Relaxed structures: Zn5SSe2Te2

One point defect at a time was put into Zn5SSe2Te2: Zn vacancy (next to 1 S and 3 Se); Zn vacancy (next to 1 Se and 3 Te); Te interstitial. The perfect cell has 30 atoms. Its lattice was held, and the atoms relaxed.

Zn5SSe2Te2 (Cm), relaxed in r2SCAN+D4:
{"group": "Cm", "cell": {"a": 13.514, "b": 4.088, "c": 9.991, "beta": 119.78}, "sites": [["S", "2a", 0.4946, 0.5, 0.2385], ["Se", "2a", 0.2036, 0, 0.0523], ["Se", "2a", 0.4091, 0, 0.8687], ["Te", "2a", 0.0994, 0.5, 0.6461], ["Te", "2a", 0.2931, 0.5, 0.4432], ["Zn", "2a", 0.0069, 0, 0.0116], ["Zn", "2a", 0.079, 0.5, 0.3703], ["Zn", "2a", 0.2107, 0, 0.8123], ["Zn", "2a", 0.3066, 0.5, 0.1898], ["Zn", "2a", 0.397, 0, 0.6171]]}

A neutral Zn vacancy (next to 1 S and 3 Se) in Zn5SSe2Te2 (Cm), 30-atom cell, relaxed in r2SCAN:
29
Lattice="-6.7819 6.1541 0.0119 6.7819 6.1541 -0.0119 4.9476 0 -8.7206" pbc="T T T"
Se 5.506 2.051 -7.562
Se 5.517 6.21 -7.616
Se 5.517 10.201 -7.616
Zn 1.147 8.205 -7.181
Zn 1.087 4.126 -7.13
Zn 7.869 6.13 -7.142
Te 1.843 2.051 -5.637
Te 1.861 6.165 -5.631
Te 1.861 10.246 -5.631
Zn 4.49 6.124 -5.462
Zn 4.49 10.287 -5.462
Zn 4.448 2.051 -5.377
Te 5.002 8.205 -3.9
Te 4.996 4.103 -3.841
Te -1.786 6.154 -3.829
Zn 0.77 2.051 -3.202
Zn 0.794 6.229 -3.175
Zn 0.794 10.182 -3.175
S 1.232 4.115 -2.083
S -5.55 6.142 -2.071
S 1.304 8.205 -2.079
Zn 3.547 8.205 -1.668
Zn 3.531 4.037 -1.583
Zn -3.251 6.22 -1.571
Se -2.494 4.11 -0.456
Se 4.288 6.146 -0.467
Se -2.45 8.205 -0.432
Zn -0.014 4.159 -0.047
Zn -0.014 12.252 -0.047

A neutral Zn vacancy (next to 1 S and 3 Se) in Zn5SSe2Te2 (Cm), 30-atom cell, relaxed in PBEsol:
29
Lattice="-6.7365 6.1152 0.0167 6.7365 6.1152 -0.0167 4.9207 0 -8.6619" pbc="T T T"
Se 5.472 6.212 -7.595
Se 5.472 10.095 -7.595
Se 5.48 2.038 -7.513
Zn 1.076 4.102 -7.077
Zn 7.812 6.09 -7.094
Zn 1.156 8.154 -7.132
Te 1.832 2.038 -5.597
Te 1.852 6.125 -5.586
Te 1.852 10.182 -5.586
Zn 4.47 6.082 -5.439
Zn 4.47 10.225 -5.439
Zn 4.425 2.038 -5.339
Te 4.962 8.154 -3.881
Te 4.965 4.083 -3.817
Te -1.772 6.109 -3.8
Zn 0.762 2.038 -3.18
Zn 0.794 6.192 -3.147
Zn 0.794 10.115 -3.147
S 1.224 4.088 -2.069
S -5.513 6.104 -2.052
S 1.275 8.154 -2.029
Zn 3.519 8.154 -1.662
Zn 3.508 4.008 -1.571
Zn -3.228 6.184 -1.555
Se 4.261 6.107 -0.466
Se -2.475 4.085 -0.449
Se -2.394 8.154 -0.423
Zn -0.008 4.139 -0.041
Zn -0.008 12.169 -0.041

A neutral Zn vacancy (next to 1 S and 3 Se) in Zn5SSe2Te2 (Cm), 30-atom cell, relaxed in r2SCAN+D4:
29
Lattice="-6.7571 6.1321 0.0186 6.7571 6.1321 -0.0186 4.9382 0 -8.6852" pbc="T T T"
Se 5.497 6.205 -7.6
Se 5.497 10.148 -7.6
Se 5.497 2.044 -7.536
Zn 1.157 8.176 -7.155
Zn 1.084 4.109 -7.099
Zn 7.841 6.111 -7.118
Te 1.843 2.044 -5.612
Te 1.856 6.142 -5.604
Te 1.856 10.21 -5.604
Zn 4.44 2.044 -5.358
Zn 4.477 6.104 -5.45
Zn 4.477 10.248 -5.45
Te 4.984 8.176 -3.885
Te 4.981 4.092 -3.829
Te -1.776 6.128 -3.81
Zn 0.769 2.044 -3.187
Zn 0.795 6.207 -3.154
Zn 0.795 10.145 -3.154
S 1.233 4.099 -2.073
S -5.524 6.122 -2.054
S 1.289 8.176 -2.05
Zn 3.53 8.176 -1.663
Zn 3.525 4.021 -1.577
Zn -3.232 6.2 -1.559
Se 4.274 6.125 -0.468
Se -2.483 4.095 -0.45
Se -2.416 8.176 -0.425
Zn -0.013 4.147 -0.047
Zn -0.013 12.206 -0.047

A neutral Zn vacancy (next to 1 Se and 3 Te) in Zn5SSe2Te2 (Cm), 30-atom cell, relaxed in r2SCAN:
29
Lattice="-6.7819 6.1541 0.0119 6.7819 6.1541 -0.0119 4.9476 0 -8.7206" pbc="T T T"
Se 5.552 6.148 -7.56
Se 5.552 10.263 -7.56
Se 5.444 2.051 -7.466
Zn 1.197 4.05 -7.055
Zn 7.979 6.207 -7.067
Zn 1.05 8.205 -7.127
Te 2.059 2.051 -5.581
Te 1.838 6.166 -5.627
Te 1.838 10.245 -5.627
Zn 4.451 6.073 -5.375
Zn 4.451 10.338 -5.375
Te 4.922 3.916 -3.943
Te -1.859 6.34 -3.931
Te 5.008 8.205 -3.902
Zn 0.807 2.051 -3.268
Zn 0.684 6.161 -3.227
Zn 0.684 10.25 -3.227
S 1.242 4.113 -2.097
S -5.54 6.144 -2.085
S 1.247 8.205 -2.075
Zn 3.578 4.114 -1.697
Zn -3.204 6.143 -1.685
Zn 3.572 8.205 -1.647
Se -2.483 4.106 -0.454
Se 4.299 6.151 -0.466
Se -2.518 8.205 -0.443
Zn 0.021 0.083 -0.075
Zn 0.021 4.02 -0.075
Zn -0.042 8.205 -0.075

A neutral Zn vacancy (next to 1 Se and 3 Te) in Zn5SSe2Te2 (Cm), 30-atom cell, relaxed in PBEsol:
29
Lattice="-6.7365 6.1152 0.0167 6.7365 6.1152 -0.0167 4.9207 0 -8.6619" pbc="T T T"
Se 5.527 6.11 -7.506
Se 5.527 10.197 -7.506
Se 5.39 2.038 -7.37
Zn 1.044 8.154 -7.077
Zn 1.207 4.016 -6.999
Zn 7.943 6.176 -7.016
Te 1.831 6.128 -5.58
Te 1.831 10.179 -5.58
Te 2.115 2.038 -5.528
Zn 4.432 6.031 -5.331
Zn 4.432 10.277 -5.331
Te 4.87 3.847 -3.95
Te -1.866 6.345 -3.933
Te 4.98 8.154 -3.879
Zn 0.809 2.038 -3.257
Zn 0.664 6.123 -3.203
Zn 0.664 10.184 -3.203
S 1.226 4.087 -2.085
S -5.511 6.105 -2.069
S 1.231 8.154 -2.064
Zn 3.552 4.09 -1.703
Zn -3.184 6.102 -1.686
Zn 3.547 8.154 -1.644
Se -2.46 4.082 -0.452
Se 4.276 6.11 -0.469
Se -2.508 8.154 -0.442
Zn 0.027 0.086 -0.068
Zn 0.027 3.991 -0.068
Zn -0.045 8.154 -0.074

A neutral Zn vacancy (next to 1 Se and 3 Te) in Zn5SSe2Te2 (Cm), 30-atom cell, relaxed in r2SCAN+D4:
29
Lattice="-6.7571 6.1321 0.0186 6.7571 6.1321 -0.0186 4.9382 0 -8.6852" pbc="T T T"
Se 5.541 6.127 -7.531
Se 5.541 10.225 -7.531
Se 5.422 2.044 -7.421
Zn 1.05 8.176 -7.094
Zn 1.203 4.034 -7.023
Zn 7.96 6.186 -7.041
Te 2.072 2.044 -5.553
Te 1.838 6.145 -5.6
Te 1.838 10.208 -5.6
Zn 4.443 6.05 -5.354
Zn 4.443 10.303 -5.354
Te 4.903 3.891 -3.939
Te -1.854 6.329 -3.92
Te 4.996 8.176 -3.89
Zn 0.811 2.044 -3.254
Zn 0.681 6.14 -3.212
Zn 0.681 10.213 -3.212
S 1.236 4.099 -2.088
S -5.521 6.122 -2.069
S 1.243 8.176 -2.067
Zn 3.566 4.099 -1.698
Zn -3.191 6.121 -1.679
Zn 3.562 8.176 -1.646
Se -2.472 4.092 -0.451
Se 4.285 6.128 -0.469
Se -2.511 8.176 -0.438
Zn 0.02 0.083 -0.071
Zn 0.02 4.005 -0.071
Zn -0.045 8.176 -0.077

A neutral Te interstitial in Zn5SSe2Te2 (Cm), 30-atom cell, relaxed in r2SCAN:
31
Lattice="-6.7819 6.1541 0.0119 6.7819 6.1541 -0.0119 4.9476 0 -8.7206" pbc="T T T"
Zn 4.938 8.233 -8.718
Zn 4.537 4.054 -8.378
Se 5.54 2.012 -7.534
Se 5.479 10.307 -7.529
Se 5.429 6.223 -7.369
Zn 7.899 5.966 -7.32
Zn 1.177 8.175 -7.047
Zn 1.031 4.089 -6.943
Te 1.767 1.862 -5.9
Te 1.93 10.239 -5.694
Te 1.764 6.151 -5.541
Zn 4.316 2.086 -5.432
Zn 4.489 10.309 -5.348
Zn 4.337 6.286 -5.188
Te 5.22 4.129 -4.068
Te -1.938 6.258 -3.862
Te 5.009 8.315 -3.761
Zn 0.73 1.579 -3.47
Zn 0.535 6.655 -3.29
Zn 0.903 10.32 -3.298
S 2.003 3.412 -3.11
S -5.504 6.051 -2.008
S 1.259 8.437 -2
Zn 3.948 3.883 -1.84
Zn -3.21 6.149 -1.591
Zn 3.553 8.174 -1.585
Te 1.14 4.909 -1.479
Se 4.357 6.055 -0.599
Se -2.437 8.137 -0.383
Se -2.698 4.094 -0.327
Zn 6.724 6.177 -0.098

A neutral Te interstitial in Zn5SSe2Te2 (Cm), 30-atom cell, relaxed in PBEsol:
31
Lattice="-6.7365 6.1152 0.0167 6.7365 6.1152 -0.0167 4.9207 0 -8.6619" pbc="T T T"
Zn 4.51 4.019 -8.323
Se 5.516 2 -7.472
Se 5.444 10.239 -7.487
Zn 7.852 5.916 -7.285
Se 5.4 6.179 -7.331
Zn 1.182 8.125 -6.986
Zn 1.027 4.054 -6.889
Te 1.76 1.838 -5.852
Te 1.926 10.18 -5.643
Te 1.751 6.104 -5.498
Zn 4.294 2.069 -5.388
Zn 4.473 10.241 -5.313
Zn 4.307 6.241 -5.156
Te 5.191 4.101 -4.042
Te -1.915 6.21 -3.824
Te 4.975 8.257 -3.738
Zn 0.729 1.573 -3.43
Zn 0.541 6.617 -3.255
Zn 0.904 10.27 -3.266
S 1.967 3.435 -3.18
S -5.461 6.023 -1.975
S 1.254 8.392 -1.985
Zn 3.88 3.851 -1.849
Zn -3.183 6.107 -1.571
Zn 3.528 8.116 -1.575
Te 1.173 4.889 -1.441
Se 4.329 6.01 -0.607
Se -2.431 8.093 -0.382
Se -2.684 4.061 -0.322
Zn 6.678 6.146 -0.094
Zn -0.014 8.177 -0.01

A neutral Te interstitial in Zn5SSe2Te2 (Cm), 30-atom cell, relaxed in r2SCAN+D4:
31
Lattice="-6.7571 6.1321 0.0186 6.7571 6.1321 -0.0186 4.9382 0 -8.6852" pbc="T T T"
Zn 4.522 4.038 -8.333
Se 5.529 2.003 -7.506
Se 5.462 10.271 -7.503
Zn 7.869 5.932 -7.305
Se 5.41 6.201 -7.337
Zn 1.181 8.143 -7.015
Zn 1.03 4.074 -6.907
Te 1.765 1.847 -5.884
Te 1.933 10.2 -5.67
Te 1.761 6.127 -5.512
Zn 4.304 2.081 -5.414
Zn 4.484 10.275 -5.326
Zn 4.324 6.269 -5.16
Te 5.212 4.116 -4.059
Te -1.928 6.239 -3.84
Te 5 8.292 -3.742
Zn 0.737 1.57 -3.462
Zn 0.537 6.633 -3.271
Zn 0.911 10.285 -3.285
S 1.999 3.407 -3.11
S -5.48 6.032 -1.991
S 1.259 8.409 -1.989
Zn 3.937 3.87 -1.841
Zn -3.195 6.128 -1.578
Zn 3.543 8.145 -1.578
Te 1.134 4.886 -1.466
Se 4.341 6.031 -0.606
Se -2.428 8.11 -0.378
Se -2.692 4.081 -0.32
Zn 6.699 6.156 -0.108
Zn -0.009 8.202 0.001
